Relaxed structures: TaCo4Al

In TaCo4Al, the spins of the Co atoms were started parallel, alternating in sign from one plane of Co to the next, or absent. Indices refer to the conventional cell of the ordered crystal (P-3m1). The atoms, the lattice and the sizes of the moments relaxed in each state.

TaCo4Al (P-3m1), spins alternating (11-20) planes, relaxed in PBE (VASP):
{"group": "P-3m1", "cell": {"a": 4.715, "c": 7.604}, "sites": [["Al", "2d", "1/3", "2/3", 0.5502], ["Co", "1a", 0, 0, 0], ["Co", "1b", 0, 0, 0.5], ["Co", "6i", 0.1693, 0.3386, 0.251], ["Ta", "2d", "1/3", "2/3", 0.9163]]}

TaCo4Al (P-3m1), no spin, relaxed in PBE (VASP):
{"group": "P-3m1", "cell": {"a": 4.715, "c": 7.603}, "sites": [["Al", "2d", "1/3", "2/3", 0.5502], ["Co", "1a", 0, 0, 0], ["Co", "1b", 0, 0, 0.5], ["Co", "6i", 0.1693, 0.3386, 0.251], ["Ta", "2d", "1/3", "2/3", 0.9163]]}
